Relaxed structures: NbMoSe4

In NbMoSe4, one Se atom in 16 (next to 3 Nb) was replaced by As, Sb or Te. All runs used one cell of 24 atoms, in which the atoms and the lattice relaxed.

As substituting for Se (next to 3 Nb) in NbMoSe4 (P-6m2), 1 in 16, relaxed in PBE+D3(BJ) (VASP):
{"group": "P3m1", "cell": {"a": 6.686, "c": 12.558}, "sites": [["As", "1a", 0, 0, 0.6413], ["Mo", "1a", 0, 0, 0.0001], ["Mo", "3d", 0, 0.5, 0.9991], ["Nb", "1c", "2/3", "1/3", 0.5008], ["Nb", "3d", 0.1636, 0.3272, 0.5005], ["Se", "1a", 0, 0, 0.3621], ["Se", "1c", "2/3", "1/3", 0.1306], ["Se", "1c", "2/3", "1/3", 0.8678], ["Se", "3d", 0, 0.5, 0.6363], ["Se", "3d", 0.001, 0.5005, 0.3645], ["Se", "3d", 0.1657, 0.3315, 0.8678], ["Se", "3d", 0.167, 0.3341, 0.1308]]}

Sb substituting for Se (next to 3 Nb) in NbMoSe4 (P-6m2), 1 in 16, relaxed in PBE+D3(BJ) (VASP):
{"group": "P3m1", "cell": {"a": 6.621, "c": 12.948}, "sites": [["Mo", "1a", 0, 0, 0.003], ["Mo", "3d", 0.5006, 0.0011, 0.0036], ["Nb", "1c", "2/3", "1/3", 0.4965], ["Nb", "3d", 0.1629, 0.3258, 0.4906], ["Sb", "1a", 0, 0, 0.6639], ["Se", "1a", 0, 0, 0.356], ["Se", "1c", "2/3", "1/3", 0.1322], ["Se", "1c", "2/3", "1/3", 0.8738], ["Se", "3d", 0.002, 0.501, 0.3611], ["Se", "3d", 0.1666, 0.3331, 0.1317], ["Se", "3d", 0.1674, 0.3348, 0.875], ["Se", "3d", 0.5007, 0.0014, 0.6297]]}

Te substituting for Se (next to 3 Nb) in NbMoSe4 (P-6m2), 1 in 16, relaxed in PBE+D3(BJ) (VASP):
{"group": "P3m1", "cell": {"a": 6.709, "c": 12.764}, "sites": [["Mo", "1a", 0, 0, 0.0019], ["Mo", "3d", 0.5003, 0.0006, 0.0027], ["Nb", "1c", "2/3", "1/3", 0.4969], ["Nb", "3d", 0.1654, 0.3308, 0.495], ["Se", "1a", 0, 0, 0.3617], ["Se", "1c", "2/3", "1/3", 0.1318], ["Se", "1c", "2/3", "1/3", 0.8727], ["Se", "3d", 0.0001, 0.5, 0.6295], ["Se", "3d", 0.0002, 0.5001, 0.3626], ["Se", "3d", 0.1664, 0.3328, 0.1314], ["Se", "3d", 0.1675, 0.335, 0.8735], ["Te", "1a", 0, 0, 0.6511]]}
